Relaxed structures: Si

In pure Si, a fraction x of the Si atoms was replaced by Ge. Every composition used one cell of 8 atoms, and the atoms and the lattice relaxed.

Si5Ge3 (Cm), relaxed in r2SCAN (VASP):
{"group": "Cm", "cell": {"a": 14.056, "b": 3.903, "c": 6.428, "beta": 97.07}, "sites": [["Ge", "2a", 0.0554, 0, 0.8751], ["Ge", "2a", 0.2277, 0.5, 0.585], ["Ge", "2a", 0.4414, 0, 0.3465], ["Si", "2a", 0.0599, 0.5, 0.654], ["Si", "2a", 0.2145, 0, 0.0584], ["Si", "2a", 0.2724, 0, 0.4112], ["Si", "2a", 0.2864, 0.5, 0.9468], ["Si", "2a", 0.4423, 0.5, 0.1231]]}

Si5Ge3 (Cm), relaxed in PBEsol (GPAW):
{"group": "Cm", "cell": {"a": 14.075, "b": 3.911, "c": 6.438, "beta": 97.08}, "sites": [["Ge", "2a", 0.0551, 0, 0.8744], ["Ge", "2a", 0.2278, 0.5, 0.585], ["Ge", "2a", 0.4413, 0, 0.3465], ["Si", "2a", 0.0601, 0.5, 0.6538], ["Si", "2a", 0.2143, 0, 0.0581], ["Si", "2a", 0.2726, 0, 0.4108], ["Si", "2a", 0.2865, 0.5, 0.9477], ["Si", "2a", 0.4423, 0.5, 0.1236]]}

Si3Ge5 (Cm), relaxed in r2SCAN (VASP):
{"group": "Cm", "cell": {"a": 14.203, "b": 3.945, "c": 6.484, "beta": 96.6}, "sites": [["Ge", "2a", 0.0563, 0, 0.8796], ["Ge", "2a", 0.0609, 0.5, 0.6519], ["Ge", "2a", 0.2706, 0, 0.4154], ["Ge", "2a", 0.2872, 0.5, 0.9426], ["Ge", "2a", 0.441, 0, 0.3416], ["Si", "2a", 0.2133, 0, 0.0581], ["Si", "2a", 0.2276, 0.5, 0.5872], ["Si", "2a", 0.4431, 0.5, 0.1236]]}

Si3Ge5 (Cm), relaxed in PBEsol (GPAW):
{"group": "Cm", "cell": {"a": 14.224, "b": 3.956, "c": 6.498, "beta": 96.59}, "sites": [["Ge", "2a", 0.0561, 0, 0.8784], ["Ge", "2a", 0.0609, 0.5, 0.6516], ["Ge", "2a", 0.2707, 0, 0.4154], ["Ge", "2a", 0.2873, 0.5, 0.9434], ["Ge", "2a", 0.4409, 0, 0.3416], ["Si", "2a", 0.213, 0, 0.0578], ["Si", "2a", 0.2276, 0.5, 0.5875], ["Si", "2a", 0.4435, 0.5, 0.1243]]}

SiGe3 (Cm), relaxed in r2SCAN (VASP):
{"group": "Cm", "cell": {"a": 14.342, "b": 3.969, "c": 6.507, "beta": 96.8}, "sites": [["Ge", "2a", 0.0591, 0, 0.8784], ["Ge", "2a", 0.0613, 0.5, 0.6525], ["Ge", "2a", 0.2698, 0, 0.4153], ["Ge", "2a", 0.2857, 0.5, 0.9396], ["Ge", "2a", 0.4396, 0, 0.3485], ["Ge", "2a", 0.4439, 0.5, 0.1242], ["Si", "2a", 0.2144, 0, 0.0571], ["Si", "2a", 0.2263, 0.5, 0.5844]]}

SiGe3 (Cm), relaxed in PBEsol (GPAW):
{"group": "Cm", "cell": {"a": 14.363, "b": 3.979, "c": 6.52, "beta": 96.8}, "sites": [["Ge", "2a", 0.0589, 0, 0.8774], ["Ge", "2a", 0.0613, 0.5, 0.6523], ["Ge", "2a", 0.2698, 0, 0.4153], ["Ge", "2a", 0.2859, 0.5, 0.9402], ["Ge", "2a", 0.4393, 0, 0.3485], ["Ge", "2a", 0.4442, 0.5, 0.1249], ["Si", "2a", 0.2143, 0, 0.0568], ["Si", "2a", 0.2262, 0.5, 0.5846]]}
